Sr4Co2In2O9 (Fmmm)

The starting structure is that of Ba4Sc2Cu2O9 (Fmmm), with Cu replaced by Co, Ba replaced by Sr, and Sc replaced by In.

VASP relaxed the atoms and the lattice in PBE+U, with PBE PAW potentials (O, Co, Sr_sv, In_d), a 520 eV cutoff, Gaussian smearing of 0.05 eV, U = 3.32 eV on Co d and 4×4×4 k-points along the computed cell's own vectors. r2SCAN was run once at that geometry, with no U, from the same starting spins. The spins are collinear and spin–orbit coupling is left out, so no moment has an orbital part. An atom's moment is the part within a sphere round it, so the atoms' moments needn't add up to the cell's. In a test, such moments on V to Ni lay typically 0.2 to 0.4 μB from measured ordered moments. In a test, a search of spin orders like the one below ended with antiparallel spins for three in four known antiferromagnets, and with parallel ones for seven in eight ferromagnets.

Computing times, on virtual CPUs of a shared Intel Xeon server
Method | k-points | Work | Runs | Total CPU time
PBE+U (VASP) | 4×4×4 | 1 cell of 17 atoms, relaxed | 6 | 1.8 h
r2SCAN (VASP) | 4×4×4 | 1 cell of 17 atoms, fixed geometry | 1 | 50 min
A total includes any relaxation, mostly from another method's geometry, and further runs for band edges, spin states, other properties or references, whose cells and meshes can differ.

A machine-learned potential finds that the relaxed structure, once disturbed, distorts and gains about 17 meV per atom or more. The PBE+U formation energy is against the pure elements, each relaxed by the same method but with no U on Co. It includes the fitted corrections of Wang et al. (2021) that the Materials Project uses: −0.687 eV for each O and −1.638 eV for each Co. In a test on known compounds, such values lay typically 0.05 eV per atom from measured enthalpies, and over 0.18 in one case of ten. It doesn't show whether the crystal is stable against other compounds.

The crystal is orthorhombic (Fmmm). Its 17-atom cell in JSON:
{"lattice_angstrom": [[0.0, 4.2312, 7.8037], [4.1239, 0.0, 7.8037], [4.1239, 4.2312, 0.0]], "species": ["O", "O", "O", "O", "O", "O", "O", "O", "O", "Co", "Co", "Sr", "Sr", "Sr", "Sr", "In", "In"], "fractional": [[0.9172, 0.2965, 0.7035], [0.2965, 0.9172, 0.0828], [0.7035, 0.0828, 0.9172], [0.0828, 0.7035, 0.2965], [0.725, 0.725, 0.275], [0.275, 0.275, 0.725], [0.25, 0.25, 0.25], [0.75, 0.75, 0.75], [0.5, 0.5, 0.5], [0.7274, 0.2726, 0.7274], [0.2726, 0.7274, 0.2726], [0.8924, 0.3771, 0.1076], [0.3771, 0.8924, 0.6229], [0.6229, 0.1076, 0.3771], [0.1076, 0.6229, 0.8924], [0.5, 0.0, 0.0], [0.0, 0.5, 0.5]]}

Spin moments in μB, in the same order of atoms:
PBE+U: 0.13 −0.13 0.13 −0.13 0.00 0.00 0.00 0.00 0.00 2.54 −2.54 0.00 0.00 0.00 0.00 0.00 0.00
r2SCAN: 0.17 −0.17 0.17 −0.17 0.00 0.00 0.00 0.00 0.00 2.48 −2.48 0.00 0.00 0.00 0.00 0.00 0.00

Property | Method and value
Net spin moment of the 17-atom cell | PBE+U gives 0.00 μB, r2SCAN gives 0.00 μB
Formation energy | PBE+U gives −2.293 eV/atom
Volume | PBE+U gives 16.02 Å³ per atom

In PBE+U the state given has antiparallel spins that cancel, and a gap at the computed k-points. Its spins started with sizes of 4 μB on Co. The crystal was first relaxed from a start with parallel spins, and one other pattern of signs was then tried at that geometry. That lay 62 meV per atom of Co below the first state, so it was relaxed in its turn and is the one given. The first had parallel spins, with a net moment of 6.00 μB for this cell. An order that wasn't tried may lie lower. The relaxation kept the symmetry of the atoms and their starting spins. Any distortions of under 0.02 Å were then averaged out.